Relaxed structures: Sc6AsP2Sb3

Biaxial strain was applied to Sc6AsP2Sb3 in the (010) plane. Positive strain is tensile. Indices refer to the conventional cell of the ordered crystal (C2/m). On the hexagonal axes of the simpler crystal in which P and As aren't told apart, (010) is of the type {11-20}. The atoms and the rest of the lattice relaxed, so that the only stress is the imposed one.

Sc6AsP2Sb3 (C2/m), relaxed in HSE06:
{"group": "C2/m", "cell": {"a": 6.813, "b": 11.79, "c": 6.965, "beta": 109.01}, "sites": [["As", "2c", 0, 0, 0.5], ["P", "4h", 0, 0.333, 0.5], ["Sb", "2b", 0, 0.5, 0], ["Sb", "4g", 0, 0.1645, 0], ["Sc", "4i", 0.2354, 0.5, 0.7228], ["Sc", "8j", 0.2444, 0.1694, 0.7251]]}

Sc6AsP2Sb3 (C2/m), -0.5% biaxial strain in the (010) plane, relaxed in r2SCAN:
{"group": "C2/m", "cell": {"a": 6.792, "b": 11.859, "c": 6.949, "beta": 108.99}, "sites": [["As", "2c", 0, 0, 0.5], ["P", "4h", 0, 0.333, 0.5], ["Sb", "2b", 0, 0.5, 0], ["Sb", "4g", 0, 0.1646, 0], ["Sc", "4i", 0.2357, 0.5, 0.7223], ["Sc", "8j", 0.2442, 0.1693, 0.7244]]}

Sc6AsP2Sb3 (C2/m), -0.5% biaxial strain in the (010) plane, relaxed in PBEsol:
{"group": "C2/m", "cell": {"a": 6.675, "b": 11.67, "c": 6.906, "beta": 108.8}, "sites": [["As", "2c", 0, 0, 0.5], ["P", "4h", 0, 0.3329, 0.5], ["Sb", "2b", 0, 0.5, 0], ["Sb", "4g", 0, 0.164, 0], ["Sc", "4i", 0.2342, 0.5, 0.7198], ["Sc", "8j", 0.2439, 0.1696, 0.7226]]}

Sc6AsP2Sb3 (C2/m), -0.5% biaxial strain in the (010) plane, relaxed in HSE06:
{"group": "C2/m", "cell": {"a": 6.78, "b": 11.835, "c": 6.929, "beta": 109.01}, "sites": [["As", "2c", 0, 0, 0.5], ["P", "4h", 0, 0.333, 0.5], ["Sb", "2b", 0, 0.5, 0], ["Sb", "4g", 0, 0.1645, 0], ["Sc", "4i", 0.2357, 0.5, 0.7228], ["Sc", "8j", 0.2446, 0.1694, 0.7251]]}

Sc6AsP2Sb3 (C2/m), -1% biaxial strain in the (010) plane, relaxed in r2SCAN:
{"group": "C2/m", "cell": {"a": 6.758, "b": 11.904, "c": 6.914, "beta": 108.99}, "sites": [["As", "2c", 0, 0, 0.5], ["P", "4h", 0, 0.333, 0.5], ["Sb", "2b", 0, 0.5, 0], ["Sb", "4g", 0, 0.1646, 0], ["Sc", "4i", 0.2359, 0.5, 0.7224], ["Sc", "8j", 0.2444, 0.1693, 0.7245]]}

Sc6AsP2Sb3 (C2/m), -1% biaxial strain in the (010) plane, relaxed in PBEsol:
{"group": "C2/m", "cell": {"a": 6.642, "b": 11.719, "c": 6.872, "beta": 108.8}, "sites": [["As", "2c", 0, 0, 0.5], ["P", "4h", 0, 0.3329, 0.5], ["Sb", "2b", 0, 0.5, 0], ["Sb", "4g", 0, 0.164, 0], ["Sc", "4i", 0.2344, 0.5, 0.7199], ["Sc", "8j", 0.244, 0.1696, 0.7228]]}

Sc6AsP2Sb3 (C2/m), -1% biaxial strain in the (010) plane, relaxed in HSE06:
{"group": "C2/m", "cell": {"a": 6.746, "b": 11.879, "c": 6.894, "beta": 109.01}, "sites": [["As", "2c", 0, 0, 0.5], ["P", "4h", 0, 0.333, 0.5], ["Sb", "2b", 0, 0.5, 0], ["Sb", "4g", 0, 0.1645, 0], ["Sc", "4i", 0.2359, 0.5, 0.7229], ["Sc", "8j", 0.2448, 0.1694, 0.7252]]}

Sc6AsP2Sb3 (C2/m), -1.5% biaxial strain in the (010) plane, relaxed in r2SCAN:
{"group": "C2/m", "cell": {"a": 6.724, "b": 11.949, "c": 6.879, "beta": 108.99}, "sites": [["As", "2c", 0, 0, 0.5], ["P", "4h", 0, 0.333, 0.5], ["Sb", "2b", 0, 0.5, 0], ["Sb", "4g", 0, 0.1646, 0], ["Sc", "4i", 0.2361, 0.5, 0.7225], ["Sc", "8j", 0.2446, 0.1693, 0.7245]]}

Sc6AsP2Sb3 (C2/m), -1.5% biaxial strain in the (010) plane, relaxed in PBEsol:
{"group": "C2/m", "cell": {"a": 6.608, "b": 11.767, "c": 6.837, "beta": 108.8}, "sites": [["As", "2c", 0, 0, 0.5], ["P", "4h", 0, 0.3329, 0.5], ["Sb", "2b", 0, 0.5, 0], ["Sb", "4g", 0, 0.164, 0], ["Sc", "4i", 0.2345, 0.5, 0.7201], ["Sc", "8j", 0.2441, 0.1696, 0.7229]]}

Sc6AsP2Sb3 (C2/m), -1.5% biaxial strain in the (010) plane, relaxed in HSE06:
{"group": "C2/m", "cell": {"a": 6.712, "b": 11.925, "c": 6.859, "beta": 109.01}, "sites": [["As", "2c", 0, 0, 0.5], ["P", "4h", 0, 0.333, 0.5], ["Sb", "2b", 0, 0.5, 0], ["Sb", "4g", 0, 0.1645, 0], ["Sc", "4i", 0.2362, 0.5, 0.723], ["Sc", "8j", 0.245, 0.1694, 0.7252]]}

Sc6AsP2Sb3 (C2/m), -1.5% biaxial strain in the (010) plane, other dimensions held, relaxed in r2SCAN:
{"group": "C2/m", "cell": {"a": 6.724, "b": 11.814, "c": 6.879, "beta": 108.99}, "sites": [["As", "2c", 0, 0, 0.5], ["P", "4h", 0, 0.333, 0.5], ["Sb", "2b", 0, 0.5, 0], ["Sb", "4g", 0, 0.1645, 0], ["Sc", "4i", 0.2358, 0.5, 0.7222], ["Sc", "8j", 0.2443, 0.1693, 0.7244]]}

Sc6AsP2Sb3 (C2/m), -1.5% biaxial strain in the (010) plane, other dimensions held, relaxed in PBEsol:
{"group": "C2/m", "cell": {"a": 6.608, "b": 11.62, "c": 6.837, "beta": 108.8}, "sites": [["As", "2c", 0, 0, 0.5], ["P", "4h", 0, 0.3329, 0.5], ["Sb", "2b", 0, 0.5, 0], ["Sb", "4g", 0, 0.1639, 0], ["Sc", "4i", 0.2342, 0.5, 0.7198], ["Sc", "8j", 0.244, 0.1695, 0.7228]]}

Sc6AsP2Sb3 (C2/m), -1.5% biaxial strain in the (010) plane, other dimensions held, relaxed in HSE06:
{"group": "C2/m", "cell": {"a": 6.712, "b": 11.792, "c": 6.859, "beta": 109.01}, "sites": [["As", "2c", 0, 0, 0.5], ["P", "4h", 0, 0.333, 0.5], ["Sb", "2b", 0, 0.5, 0], ["Sb", "4g", 0, 0.1644, 0], ["Sc", "4i", 0.2357, 0.5, 0.7226], ["Sc", "8j", 0.2447, 0.1694, 0.7251]]}
